Relaxed structures: Cu4SnSiO8

In Cu4SnSiO8, every Cu atom was replaced by Mg or Cd. Each began in the structure of Cu4SnSiO8, and the atoms and the lattice relaxed within its symmetry.

Cu4SnSiO8 (I-4), spin-polarized, relaxed in PBEsol (VASP):
{"group": "I-4", "cell": {"a": 7.054, "c": 6.803}, "sites": [["Cu", "8g", 0.1291, 0.7559, 0.893], ["O", "8g", 0.0302, 0.3064, 0.1166], ["O", "8g", 0.031, 0.2263, 0.6653], ["Si", "2c", 0, 0.5, 0.25], ["Sn", "2b", 0, 0, 0.5]]}

Mg4SnSiO8 (I-4), relaxed in PBEsol (VASP):
{"group": "I-4", "cell": {"a": 7.179, "c": 6.79}, "sites": [["Mg", "8g", 0.1459, 0.7487, 0.8875], ["O", "8g", 0.0179, 0.2219, 0.6629], ["O", "8g", 0.0199, 0.3064, 0.117], ["Si", "2c", 0, 0.5, 0.25], ["Sn", "2b", 0, 0, 0.5]]}

Cd4SnSiO8 (I-4), relaxed in PBEsol (VASP):
{"group": "I-4", "cell": {"a": 7.661, "c": 6.984}, "sites": [["Cd", "8g", 0.1863, 0.7499, 0.8942], ["O", "8g", 0.0082, 0.688, 0.1319], ["O", "8g", 0.0242, 0.7778, 0.6367], ["Si", "2c", 0, 0.5, 0.25], ["Sn", "2b", 0, 0, 0.5]]}
